Relaxed structures: Cs2LiCoC6N6

One point defect at a time was put into Cs2LiCoC6N6: C vacancy; C interstitial. The perfect cell has 32 atoms. Its lattice was held, and the atoms relaxed.

A neutral C vacancy in Cs2LiCoC6N6 (Fm-3m), 32-atom cell, spin-polarized, relaxed in HSE06:
{"group": "P4mm", "cell": {"a": 7.447, "c": 10.532}, "sites": [["C", "1a", 0, 0, 0.3265], ["C", "1b", 0.5, 0.5, 0.1794], ["C", "1b", 0.5, 0.5, 0.8229], ["C", "4d", 0.1784, 0.1784, 0.5087], ["C", "4d", 0.3208, 0.3208, 0.9989], ["Co", "1a", 0, 0, 0.5094], ["Co", "1b", 0.5, 0.5, 0.0007], ["Cs", "2c", 0, 0.5, 0.2635], ["Cs", "2c", 0, 0.5, 0.7448], ["Li", "1a", 0, 0, 0.0205], ["Li", "1b", 0.5, 0.5, 0.505], ["N", "1a", 0, 0, 0.2165], ["N", "1a", 0, 0, 0.6836], ["N", "1b", 0.5, 0.5, 0.2893], ["N", "1b", 0.5, 0.5, 0.7131], ["N", "4d", 0.2109, 0.2109, 0.9958], ["N", "4d", 0.2884, 0.2884, 0.5062]]}

A neutral C vacancy in Cs2LiCoC6N6 (Fm-3m), 32-atom cell, spin-polarized, relaxed in PBEsol:
{"group": "P4mm", "cell": {"a": 7.356, "c": 10.403}, "sites": [["C", "1a", 0, 0, 0.3293], ["C", "1b", 0.5, 0.5, 0.1784], ["C", "1b", 0.5, 0.5, 0.8228], ["C", "4d", 0.1781, 0.1781, 0.5102], ["C", "4d", 0.3214, 0.3214, 0.9982], ["Co", "1a", 0, 0, 0.513], ["Co", "1b", 0.5, 0.5, 0.0003], ["Cs", "2c", 0, 0.5, 0.2656], ["Cs", "2c", 0, 0.5, 0.7446], ["Li", "1a", 0, 0, 0.0175], ["Li", "1b", 0.5, 0.5, 0.5031], ["N", "1a", 0, 0, 0.2168], ["N", "1a", 0, 0, 0.6869], ["N", "1b", 0.5, 0.5, 0.2909], ["N", "1b", 0.5, 0.5, 0.7104], ["N", "4d", 0.2089, 0.2089, 0.9945], ["N", "4d", 0.2905, 0.2905, 0.5053]]}

A neutral C vacancy in Cs2LiCoC6N6 (Fm-3m), 32-atom cell, spin-polarized, relaxed in r2SCAN:
{"group": "P4mm", "cell": {"a": 7.398, "c": 10.462}, "sites": [["C", "1a", 0, 0, 0.3277], ["C", "1b", 0.5, 0.5, 0.1797], ["C", "1b", 0.5, 0.5, 0.8224], ["C", "4d", 0.1788, 0.1788, 0.5102], ["C", "4d", 0.3205, 0.3205, 0.9985], ["Co", "1a", 0, 0, 0.5121], ["Co", "1b", 0.5, 0.5, 0.0007], ["Cs", "2c", 0, 0.5, 0.2635], ["Cs", "2c", 0, 0.5, 0.7449], ["Li", "1a", 0, 0, 0.0178], ["Li", "1b", 0.5, 0.5, 0.5038], ["N", "1a", 0, 0, 0.2165], ["N", "1a", 0, 0, 0.687], ["N", "1b", 0.5, 0.5, 0.2908], ["N", "1b", 0.5, 0.5, 0.7114], ["N", "4d", 0.2094, 0.2094, 0.9944], ["N", "4d", 0.2899, 0.2899, 0.5058]]}

A neutral C interstitial in Cs2LiCoC6N6 (Fm-3m), 32-atom cell, spin-polarized, relaxed in HSE06:
{"group": "C2/m", "cell": {"a": 10.532, "b": 10.532, "c": 10.532, "beta": 90.0}, "sites": [["C", "2a", 0, 0, 0], ["C", "4i", 0.0692, 0, 0.7697], ["C", "4i", 0.0764, 0.5, 0.2701], ["C", "4i", 0.2286, 0, 0.5719], ["C", "4i", 0.2312, 0.5, 0.0733], ["C", "8j", 0.2457, 0.1788, 0.7494], ["Co", "4i", 0.2462, 0, 0.7496], ["Cs", "4g", 0, 0.2853, 0], ["Cs", "4h", 0, 0.2512, 0.5], ["Li", "4i", 0.2468, 0.5, 0.7492], ["N", "4i", 0.033, 0.5, 0.7188], ["N", "4i", 0.0407, 0, 0.2197], ["N", "4i", 0.2104, 0.5, 0.9654], ["N", "4i", 0.2195, 0, 0.4623], ["N", "8j", 0.2452, 0.2886, 0.7485]]}

A neutral C interstitial in Cs2LiCoC6N6 (Fm-3m), 32-atom cell, spin-polarized, relaxed in PBEsol:
{"group": "C2/m", "cell": {"a": 10.403, "b": 10.403, "c": 10.403, "beta": 90.0}, "sites": [["C", "2a", 0, 0, 0], ["C", "4i", 0.0668, 0, 0.7748], ["C", "4i", 0.0808, 0.5, 0.272], ["C", "4i", 0.2231, 0, 0.5733], ["C", "4i", 0.2322, 0.5, 0.0727], ["C", "8j", 0.2419, 0.1783, 0.7501], ["Co", "4i", 0.2425, 0, 0.7507], ["Cs", "4g", 0, 0.2841, 0], ["Cs", "4h", 0, 0.2533, 0.5], ["Li", "4i", 0.2445, 0.5, 0.7498], ["N", "4i", 0.0307, 0.5, 0.7128], ["N", "4i", 0.0454, 0, 0.2106], ["N", "4i", 0.2063, 0.5, 0.9631], ["N", "4i", 0.213, 0, 0.4613], ["N", "8j", 0.2413, 0.2908, 0.7483]]}

A neutral C interstitial in Cs2LiCoC6N6 (Fm-3m), 32-atom cell, spin-polarized, relaxed in r2SCAN:
{"group": "C2/m", "cell": {"a": 10.462, "b": 10.462, "c": 10.462, "beta": 90.0}, "sites": [["C", "2a", 0, 0, 0], ["C", "4i", 0.0679, 0, 0.7691], ["C", "4i", 0.077, 0.5, 0.2693], ["C", "4i", 0.2286, 0, 0.5718], ["C", "4i", 0.2329, 0.5, 0.0721], ["C", "8j", 0.2447, 0.1791, 0.75], ["Co", "4i", 0.2452, 0, 0.7502], ["Cs", "4g", 0, 0.2857, 0], ["Cs", "4h", 0, 0.2516, 0.5], ["Li", "4i", 0.2462, 0.5, 0.7495], ["N", "4i", 0.0334, 0.5, 0.7181], ["N", "4i", 0.0433, 0, 0.2202], ["N", "4i", 0.2111, 0.5, 0.9632], ["N", "4i", 0.2198, 0, 0.4611], ["N", "8j", 0.2441, 0.2901, 0.7489]]}
